Na2OsSe4 (P-62m)

Na2OsSe4 was derived from Na2OsO4 (P-62m) by replacing O by Se.

Method
We optimised the atoms and lattice with plane-wave PBE in VASP, keeping the symmetry. For comparison we relaxed it with the machine-learned potential SevenNet-l3i5.

Computing times, on virtual CPUs of a shared server
Method | k-points | One run
PBE (VASP) | 3×3×8 | 2.1 min on 8 CPUs
r2SCAN+rVV10 (VASP) | 3×3×8 | 6.2 min on 12 CPUs
SevenNet-l3i5 | n/a | 1.3 s on 1 CPU
One run is the wall time to compute the 21-atom cell from scratch, at fixed geometry with those k-points, plus any analysis of its bands, orbitals and charges, which differs between methods.

The cell's proportions changed by 37% as it relaxed. A machine-learned potential finds that this structure, once disturbed, distorts and gains at least 104 meV per atom. The density of states is a broadened average over interpolated bands, and can be 20% or more from the value at the Fermi level itself.

Structure
data_Na2OsSe4
_symmetry_space_group_name_H-M 'P-62m'
_symmetry_Int_Tables_number 189
_cell_length_a 13.151
_cell_length_b 13.151
_cell_length_c 3.158
_cell_angle_alpha 90
_cell_angle_beta 90
_cell_angle_gamma 120
loop_
_atom_site_label
_atom_site_fract_x
_atom_site_fract_y
_atom_site_fract_z
Se1 0 0.1868 0.5
Se2 0 0.481 0.5
Se3 0.2233 0.4373 0
Na1 0 0 0
Na2 0.3333 0.6667 0.5
Na3 0 0.7312 0.5
Os1 0 0.3436 0

Properties
Property | PBE | SevenNet-l3i5
Formation energy (eV/atom) | −0.335 | −0.394
Volume per atom (Å³) | 22.52 | 22.81
Bulk modulus (GPa) | n/a | 29
Density of states within 0.4 eV of E_F (states/eV per atom) | 0.73 | n/a

It has no band gap in PBE, and the states at the Fermi level are mainly Os d and Se p.

Stability
At 0 K, SevenNet-l3i5 finds it unstable, with imaginary vibration in a supercell of 42 atoms (down to 122i cm⁻¹).